Computed properties of ZrPt4Sn (F-43m)

ZrPt4Sn was modelled from ZrNi4Sn (F-43m) by replacing Ni by Pt.

Method
The geometry is from r2SCAN (our DFT code, 500 eV cutoff) under symmetry constraints. Single-point runs followed with LDA+SOC (VASP). Values from the hybrid HSE06 (our DFT code) and PBEsol (our DFT code) follow a separate relaxation.

Computing times, on virtual CPUs of a shared AMD EPYC server
Method | k-points | One run
r2SCAN (our DFT code) | 9×9×9 | 40 s on 1 CPU
r2SCAN (GPAW) | 9×9×9 | not given
PBEsol (our DFT code) | 9×9×9 | 27 s on 1 CPU
LDA+SOC (VASP) | 9×9×9 | not given
r2SCAN (GPAW, second run) | 9×9×9 | not given
HSE06 (our DFT code) | 7×7×7 | 66 s on 6 CPUs
One run is the wall time to compute the 6-atom cell from scratch, at fixed geometry with those k-points, plus any analysis of its bands, orbitals and charges, which differs between methods.

A machine-learned potential finds that this structure, once disturbed, distorts and gains at least 134 meV per atom. HSE06 tends to make a metal's bands too wide and its moments too large, so a GGA is often nearer to measurement. The density of states is a broadened average over interpolated bands, and can be 20% or more from the value at the Fermi level itself.

Structure
The crystal is cubic, F-43m (No. 216), with a = 7.503 Å. Its sites are Pt 16e (0.125, 0.125, 0.625); Zr 4a (0, 0, 0); Sn 4c (1/4, 1/4, 1/4).

Properties
Formation energy (eV/atom): r2SCAN gives −0.562, HSE06 gives −0.670, PBEsol gives −0.560
Volume per atom (Å³): r2SCAN gives 17.60, HSE06 gives 17.41, PBEsol gives 17.33
Bulk modulus (GPa): HSE06 gives 211, PBEsol gives 211
Density of states at E_F (states/eV per atom): r2SCAN gives 0.46, HSE06 gives 0.33, PBEsol gives 0.48, LDA+SOC gives 0.57
Shear modulus (GPa): HSE06 gives 61, PBEsol gives 70
Debye temperature from elasticity (K): HSE06 gives 255, PBEsol gives 271
Highest phonon at Γ (cm⁻¹): r2SCAN gives 264, HSE06 gives 270, PBEsol gives 270

It has no band gap in r2SCAN. It has none in HSE06 either.

Stability
At 0 K, r2SCAN finds it unstable, with imaginary vibration at the zone centre (down to 83i cm⁻¹).